Crystal record: K4AgInH8 (Cmmm)

This crystal was derived from Cs4AgInH8 (Cmmm; itself made from Cs2PdH4 by substitution) by replacing Cs by K.

Method
We optimised the atoms and lattice with plane-wave PBE in VASP, keeping the symmetry. For comparison we relaxed it with the machine-learned potential PET-OMAD-S.

Computing times, on virtual CPUs of a shared server
Method | k-points | One run
PBE (VASP) | 6×6×4 | 3 min on 2 CPUs
PET-OMAD-S | n/a | under 1 s on 1 CPU
One run is the wall time to compute the 14-atom cell from scratch, at fixed geometry with those k-points, plus any analysis of its bands, orbitals and charges, which differs between methods.

A machine-learned potential finds that this structure, once disturbed, distorts and gains at least 158 meV per atom. The density of states is a broadened average over interpolated bands, and can be 20% or more from the value at the Fermi level itself.

Properties
Method | Formation energy (eV/atom) | Volume per atom (Å³) | Bulk modulus (GPa) | Density of states within 0.4 eV of E_F (states/eV per atom)
PBE | 0.073 | 20.72 | n/a | 0.31
PET-OMAD-S | 0.011 | 19.01 | 12 | n/a

It has no band gap in PBE, and the states at the Fermi level are mainly Ag d, H s and In p.

Stability
At 0 K, PET-OMAD-S finds it unstable, with imaginary vibration at the zone centre (down to 608i cm⁻¹). In PBE it is unstable against its elements.

Structure
data_K4AgInH8
_symmetry_space_group_name_H-M 'Cmmm'
_symmetry_Int_Tables_number 65
_cell_length_a 7.863
_cell_length_b 8.105
_cell_length_c 9.102
_cell_angle_alpha 90
_cell_angle_beta 90
_cell_angle_gamma 90
loop_
_atom_site_label
_atom_site_fract_x
_atom_site_fract_y
_atom_site_fract_z
H1 0.2333 0 0
H2 0 0 0.2188
H3 0 0.5 0.3091
H4 0 0.2873 0.5
Ag1 0 0.5 0.5
In1 0 0 0
K1 0.25 0.25 0.2462